Crystal record: FeIrNi2 (Fm-3m)

FeIrNi2 was modelled from FeCoNi2 (Fm-3m; itself made from Ni3Fe by substitution) by replacing Co by Ir.

How was it computed?
The geometry is from PBE (Quantum ESPRESSO, 45 Ry cutoff) under symmetry constraints. Values from the machine-learned potential MACE-MPA-0 and LDA (VASP) follow a separate relaxation.

Computing times, on virtual CPUs of a shared server
Method | k-points | One run
PBE (Quantum ESPRESSO) | 12×12×12 | 1.8 min on 2 CPUs
LDA (VASP) | 12×12×12 | not given
MACE-MPA-0 | n/a | under 1 s on 1 CPU
One run is the wall time to compute the 4-atom cell from scratch, at fixed geometry with those k-points, plus any analysis of its bands, orbitals and charges, which differs between methods.

A machine-learned potential finds that this structure, once disturbed, distorts and gains at least 169 meV per atom. The properties listed below are for a state without spin. A further run found that under PBEsol, which tends to favour moments less than PBE does, a magnetic state lies lower, so the missing moment very likely comes from the set-up. The Fermi velocity is from interpolated bands, which at times puts it 10 to 20% too low. The density of states is a broadened average over interpolated bands, and can be 20% or more from the value at the Fermi level itself. A review of the runs doubts the volume per atom, density of states, mean Fermi velocity and formation energy from PBE (Quantum ESPRESSO) and LDA (VASP), as a missing or small moment may come from starting with too little spin, or none.

What does the calculation predict?
Property | Method and value
Formation energy (eV/atom) | PBE gives 0.264, MACE-MPA-0 gives 0.124, LDA gives 0.197
Volume per atom (Å³) | PBE gives 11.78, MACE-MPA-0 gives 12.46, LDA gives 11.09
Density of states at E_F (states/eV per atom) | PBE gives 1.46, LDA gives 1.32
Mean Fermi velocity (10⁵ m/s) | PBE gives 3.0, LDA gives 3.2

It has no band gap in PBE, and the states at the Fermi level are mainly Fe d and Ni d.

What is known of its stability?
At 0 K, MACE-MPA-0 finds it unstable against strain. In PBE it is unstable against its elements, as long as it has no moment.

Where are the atoms?
The crystal is cubic (Fm-3m). Its primitive cell in fractional coordinates:
a, b, c = 4.054, 4.054, 4.054 Å; α, β, γ = 60°, 60°, 60°
Fe 0 0 0
Ir 0.5 0.5 0.5
Ni 0.75 0.75 0.75
Ni 0.25 0.25 0.25